Relaxed structures: Ta2GaC

In Ta2GaC, one Ga atom in 8 was replaced by Zn, Ge or Sn. All runs used one cell of 32 atoms, in which the atoms and the lattice relaxed.

Ta2GaC (P63/mmc), relaxed in HSE06:
{"group": "P6_3/mmc", "cell": {"a": 3.1, "c": 13.591}, "sites": [["C", "2a", 0, 0, 0], ["Ga", "2c", "1/3", "2/3", 0.25], ["Ta", "4f", "1/3", "2/3", 0.5901]]}

Ta2GaC (P63/mmc), relaxed in HSE12:
{"group": "P6_3/mmc", "cell": {"a": 3.096, "c": 13.582}, "sites": [["C", "2a", 0, 0, 0], ["Ga", "2d", "1/3", "2/3", 0.75], ["Ta", "4f", "1/3", "2/3", 0.0902]]}

Zn substituting for Ga in Ta2GaC (P63/mmc), 1 in 8, relaxed in r2SCAN:
{"group": "P-6m2", "cell": {"a": 6.208, "c": 13.586}, "sites": [["C", "2h", "1/3", "2/3", 0.2499], ["C", "6n", 0.3339, 0.167, 0.2501], ["Ga", "1f", "2/3", "1/3", 0.5], ["Ga", "3j", 0.0041, 0.5021, 0], ["Ga", "3k", 0.1664, 0.3328, 0.5], ["Ta", "2g", 0, 0, 0.3409], ["Ta", "2i", "2/3", "1/3", 0.159], ["Ta", "6n", 0.1664, 0.3328, 0.1599], ["Ta", "6n", 0.5001, 0.0001, 0.3411], ["Zn", "1a", 0, 0, 0]]}

Zn substituting for Ga in Ta2GaC (P63/mmc), 1 in 8, relaxed in PBEsol:
{"group": "P-6m2", "cell": {"a": 6.187, "c": 13.501}, "sites": [["C", "2h", "1/3", "2/3", 0.2499], ["C", "6n", 0.3339, 0.1669, 0.2502], ["Ga", "1f", "2/3", "1/3", 0.5], ["Ga", "3j", 0.0035, 0.5018, 0], ["Ga", "3k", 0.1664, 0.3328, 0.5], ["Ta", "2g", 0, 0, 0.3406], ["Ta", "2i", "2/3", "1/3", 0.1594], ["Ta", "6n", 0.1664, 0.3329, 0.1601], ["Ta", "6n", 0.5, 0.0001, 0.3408], ["Zn", "1a", 0, 0, 0]]}

Zn substituting for Ga in Ta2GaC (P63/mmc), 1 in 8, relaxed in HSE06:
{"group": "P-6m2", "cell": {"a": 6.198, "c": 13.617}, "sites": [["C", "2h", "1/3", "2/3", 0.2502], ["C", "6n", 0.3339, 0.1669, 0.2503], ["Ga", "1f", "2/3", "1/3", 0.5], ["Ga", "3j", 0.004, 0.502, 0], ["Ga", "3k", 0.1664, 0.3328, 0.5], ["Ta", "2g", 0, 0, 0.3403], ["Ta", "2i", "2/3", "1/3", 0.1599], ["Ta", "6n", 0.1665, 0.3331, 0.1609], ["Ta", "6n", 0.5001, 0.0002, 0.3405], ["Zn", "1a", 0, 0, 0]]}

Ge substituting for Ga in Ta2GaC (P63/mmc), 1 in 8, relaxed in r2SCAN:
{"group": "P-6m2", "cell": {"a": 6.232, "c": 13.477}, "sites": [["C", "2h", "1/3", "2/3", 0.2489], ["C", "6n", 0.3325, 0.1663, 0.2496], ["Ga", "1f", "2/3", "1/3", 0.5], ["Ga", "3j", 0.503, 0.0059, 0], ["Ga", "3k", 0.167, 0.334, 0.5], ["Ge", "1a", 0, 0, 0], ["Ta", "2g", 0, 0, 0.3404], ["Ta", "2i", "2/3", "1/3", 0.1596], ["Ta", "6n", 0.0001, 0.5001, 0.34], ["Ta", "6n", 0.1662, 0.3323, 0.158]]}

Ge substituting for Ga in Ta2GaC (P63/mmc), 1 in 8, relaxed in PBEsol:
{"group": "P-6m2", "cell": {"a": 6.203, "c": 13.423}, "sites": [["C", "2h", "1/3", "2/3", 0.2489], ["C", "6n", 0.3326, 0.1663, 0.2496], ["Ga", "1f", "2/3", "1/3", 0.5], ["Ga", "3j", 0.5027, 0.0055, 0], ["Ga", "3k", 0.167, 0.3339, 0.5], ["Ge", "1a", 0, 0, 0], ["Ta", "2g", 0, 0, 0.3402], ["Ta", "2i", "2/3", "1/3", 0.1597], ["Ta", "6n", 0.0001, 0.5001, 0.3399], ["Ta", "6n", 0.1662, 0.3324, 0.1583]]}

Ge substituting for Ga in Ta2GaC (P63/mmc), 1 in 8, relaxed in HSE06:
{"group": "P-6m2", "cell": {"a": 6.219, "c": 13.501}, "sites": [["C", "2h", "1/3", "2/3", 0.2488], ["C", "6n", 0.3325, 0.1663, 0.2495], ["Ga", "1f", "2/3", "1/3", 0.5], ["Ga", "3j", 0.5029, 0.0059, 0], ["Ga", "3k", 0.1669, 0.3339, 0.5], ["Ge", "1a", 0, 0, 0], ["Ta", "2g", 0, 0, 0.3396], ["Ta", "2i", "2/3", "1/3", 0.1602], ["Ta", "6n", 0.0002, 0.5001, 0.3392], ["Ta", "6n", 0.1661, 0.3323, 0.1586]]}

Sn substituting for Ga in Ta2GaC (P63/mmc), 1 in 8, relaxed in r2SCAN:
{"group": "P-6m2", "cell": {"a": 6.234, "c": 13.639}, "sites": [["C", "2h", "1/3", "2/3", 0.2533], ["C", "6n", 0.334, 0.167, 0.252], ["Ga", "1f", "2/3", "1/3", 0.5], ["Ga", "3j", 0.0017, 0.5009, 0], ["Ga", "3k", 0.1662, 0.3325, 0.5], ["Sn", "1a", 0, 0, 0], ["Ta", "2g", 0, 0, 0.3419], ["Ta", "2i", "2/3", "1/3", 0.1606], ["Ta", "6n", 0.168, 0.3361, 0.1632], ["Ta", "6n", 0.5005, 0.0009, 0.3421]]}

Sn substituting for Ga in Ta2GaC (P63/mmc), 1 in 8, relaxed in PBEsol:
{"group": "P-6m2", "cell": {"a": 6.206, "c": 13.579}, "sites": [["C", "2h", "1/3", "2/3", 0.2533], ["C", "6n", 0.334, 0.167, 0.252], ["Ga", "1f", "2/3", "1/3", 0.5], ["Ga", "3j", 0.0012, 0.5006, 0], ["Ga", "3k", 0.1663, 0.3325, 0.5], ["Sn", "1a", 0, 0, 0], ["Ta", "2g", 0, 0, 0.3416], ["Ta", "2i", "2/3", "1/3", 0.1609], ["Ta", "6n", 0.168, 0.3361, 0.1632], ["Ta", "6n", 0.5004, 0.0009, 0.342]]}

Sn substituting for Ga in Ta2GaC (P63/mmc), 1 in 8, relaxed in HSE06:
{"group": "P-6m2", "cell": {"a": 6.223, "c": 13.651}, "sites": [["C", "2h", "1/3", "2/3", 0.2528], ["C", "6n", 0.334, 0.167, 0.2518], ["Ga", "1f", "2/3", "1/3", 0.5], ["Ga", "3j", 0.0008, 0.5004, 0], ["Ga", "3k", 0.1663, 0.3326, 0.5], ["Sn", "1a", 0, 0, 0], ["Ta", "2g", 0, 0, 0.341], ["Ta", "2i", "2/3", "1/3", 0.1613], ["Ta", "6n", 0.1678, 0.3357, 0.1634], ["Ta", "6n", 0.5004, 0.0008, 0.3412]]}

Sn substituting for Ga in Ta2GaC (P63/mmc), 1 in 8, relaxed in HSE12:
{"group": "P-6m2", "cell": {"a": 6.216, "c": 13.639}, "sites": [["C", "2h", "1/3", "2/3", 0.2528], ["C", "6n", 0.334, 0.167, 0.2518], ["Ga", "1f", "2/3", "1/3", 0.5], ["Ga", "3j", 0.0008, 0.5004, 0], ["Ga", "3k", 0.1663, 0.3326, 0.5], ["Sn", "1a", 0, 0, 0], ["Ta", "2g", 0, 0, 0.3411], ["Ta", "2i", "2/3", "1/3", 0.1613], ["Ta", "6n", 0.1678, 0.3357, 0.1634], ["Ta", "6n", 0.5004, 0.0007, 0.3412]]}
